Computed properties of MnFeAl3 (Cmcm)

This crystal was built from Fe2Al3 (I4/mmm) by replacing 50% of the Fe by Mn in an ordered pattern.

Structure relaxed by PBEsol in our DFT code. Also run on that structure: LDA+SOC (VASP).

Computing times, on virtual CPUs of a shared AMD EPYC server
Method | k-points | One run
PBEsol (our DFT code) | 8×8×8 | 1.8 min on 1 CPU
LDA+SOC (VASP) | 8×8×8 | not given
r2SCAN (our DFT code) | 8×8×8 | 1.9 min on 1 CPU
PBEsol+DMFT (w2dynamics) | 8×8×8 | not given
One run is the wall time to compute the 10-atom cell from scratch, at fixed geometry with those k-points, plus any analysis of its bands, orbitals and charges, which differs between methods. DMFT's k-points and times are for primitive cells, which can have fewer atoms, and one run covers its bands and all the iterations of its loop.

The formation energy's elemental references include antiferromagnetic fcc Mn. Bulk MnFeAl3 was computed with parallel spins. At its relaxed geometry under PBEsol, the lower of two antiparallel starts ends within 15 meV per magnetic atom, so the true order is left open.

The crystal is orthorhombic (Cmcm). Its primitive cell in extended XYZ format, in Å:
10
Lattice="-2.954 2.954 0 -2.9519 -2.9519 0 1.4759 1.4759 7.1186" pbc="T T T"
Al 0 0 0.003
Al -1.477 1.477 7.115
Al 0 0 2.7
Al -2.953 0.001 2.685
Al -1.477 1.477 4.419
Al -1.476 -1.476 4.433
Mn 0 0 5.716
Mn -1.477 1.477 1.403
Fe -2.953 0.001 5.692
Fe -1.476 -1.476 1.427

At 0 K, PBEsol finds no imaginary vibration at the zone centre, though r2SCAN in our DFT code finds it unstable, with imaginary vibration at the zone centre (down to 120i cm⁻¹). Its PBEsol energy of mixing from Fe2Al3 and Mn2Al3 in the I4/mmm structure is +18 meV/atom.

Method | Formation energy (eV/atom) | Spin moment per atom (μB) | Volume per atom (Å³) | Bulk modulus (GPa)
PBEsol | −0.269 | 0.33 | 12.41 | 156
LDA+SOC | n/a | 0.29 | n/a | n/a

It has no band gap in PBEsol, and the states at the Fermi level are mainly Mn d and Fe d. r2SCAN in our DFT code disagrees on the spin moment per atom, giving 0.96 μB. Local-orbital LDA in the program CP2K has no result, as it didn't converge within the allowed steps. The hybrid HSE06 in our DFT code has no result, as its electronic state failed the program's own checks. Dynamical mean-field theory (PBEsol+DMFT in w2dynamics; U = 6.6 eV and J = 0.82 eV on Fe d; U = 6 eV and J = 0.76 eV on Mn d) describes the paramagnet at 600 K. Such results depend on U and J. The paramagnet is a metal whose quasiparticles are damped, so its mass enhancement is rough. It has a mass enhancement of 2.3 and unscreened d moments of up to 1.4 μB.